Relaxed structures: WO3

Shear strain was applied to WO3 between [001] and [100]. The strain is the decrease of the right angle between them, in hundredths of a radian. Only the atoms relaxed in the strained cells.

WO3 (Cmcm), relaxed in LDA (GPAW):
{"group": "Cmcm", "cell": {"a": 5.404, "b": 5.425, "c": 7.362}, "sites": [["O", "4a", 0, 0, 0], ["O", "8g", 0.2482, 0.2724, 0.75], ["W", "4c", 0, 0.0639, 0.75]]}

WO3 (Cmcm), +1.5% shear strain between [001] and [100], relaxed in PBE (VASP):
{"group": "C2/c", "cell": {"a": 5.513, "b": 5.538, "c": 7.537, "beta": 90.86}, "sites": [["O", "4a", 0, 0, 0], ["O", "8f", 0.2478, 0.2672, 0.2504], ["W", "4e", 0, 0.0572, 0.25]]}

WO3 (Cmcm), +1.5% shear strain between [001] and [100], relaxed in r2SCAN (VASP):
{"group": "C2/c", "cell": {"a": 5.468, "b": 5.496, "c": 7.48, "beta": 90.86}, "sites": [["O", "4a", 0, 0, 0], ["O", "8f", 0.2486, 0.2686, 0.2503], ["W", "4e", 0, 0.0588, 0.25]]}

WO3 (Cmcm), +3% shear strain between [001] and [100], relaxed in PBE (VASP):
{"group": "C2/c", "cell": {"a": 5.513, "b": 5.538, "c": 7.538, "beta": 91.72}, "sites": [["O", "4a", 0, 0, 0], ["O", "8f", 0.2478, 0.2671, 0.2508], ["W", "4e", 0, 0.0571, 0.25]]}

WO3 (Cmcm), +3% shear strain between [001] and [100], relaxed in r2SCAN (VASP):
{"group": "C2/c", "cell": {"a": 5.469, "b": 5.496, "c": 7.48, "beta": 91.72}, "sites": [["O", "4a", 0, 0, 0], ["O", "8f", 0.2486, 0.2685, 0.2506], ["W", "4e", 0, 0.0587, 0.25]]}

WO3 (Cmcm), +4.5% shear strain between [001] and [100], relaxed in PBE (VASP) (doubtful):
{"group": "C2/c", "cell": {"a": 5.514, "b": 5.538, "c": 7.539, "beta": 92.58}, "sites": [["O", "4a", 0, 0, 0], ["O", "8f", 0.2478, 0.267, 0.2512], ["W", "4e", 0, 0.057, 0.25]]}

WO3 (Cmcm), +4.5% shear strain between [001] and [100], relaxed in LDA (GPAW):
{"group": "C2/c", "cell": {"a": 5.406, "b": 5.424, "c": 7.364, "beta": 92.58}, "sites": [["O", "4a", 0, 0, 0], ["O", "8f", 0.2481, 0.2721, 0.2509], ["W", "4e", 0, 0.0637, 0.25]]}

WO3 (Cmcm), +4.5% shear strain between [001] and [100], relaxed in r2SCAN (VASP):
{"group": "C2/c", "cell": {"a": 5.469, "b": 5.496, "c": 7.481, "beta": 92.58}, "sites": [["O", "4a", 0, 0, 0], ["O", "8f", 0.2486, 0.2683, 0.751], ["W", "4e", 0, 0.0586, 0.75]]}
